Relaxed structures: LiCl

Biaxial strain was applied to LiCl in the (111) plane. Positive strain is tensile. The atoms and the rest of the lattice relaxed, so that the only stress is the imposed one.

LiCl (Fm-3m), +1% biaxial strain in the (111) plane, relaxed in PBEsol (VASP):
{"group": "R-3m", "cell": {"a": 3.614, "c": 8.719}, "sites": [["Cl", "3b", 0, 0, 0.5], ["Li", "3a", 0, 0, 0]]}

LiCl (Fm-3m), +2% biaxial strain in the (111) plane, relaxed in PBEsol (VASP):
{"group": "R-3m", "cell": {"a": 3.65, "c": 8.672}, "sites": [["Cl", "3b", 0, 0, 0.5], ["Li", "3a", 0, 0, 0]]}

LiCl (Fm-3m), +3% biaxial strain in the (111) plane, relaxed in PBEsol (VASP):
{"group": "R-3m", "cell": {"a": 3.686, "c": 8.625}, "sites": [["Cl", "3b", 0, 0, 0.5], ["Li", "3a", 0, 0, 0]]}

LiCl (Fm-3m), +3% biaxial strain in the (111) plane, other dimensions held, relaxed in PBEsol (VASP):
{"group": "R-3m", "cell": {"a": 3.686, "c": 8.766}, "sites": [["Cl", "3b", 0, 0, 0.5], ["Li", "3a", 0, 0, 0]]}
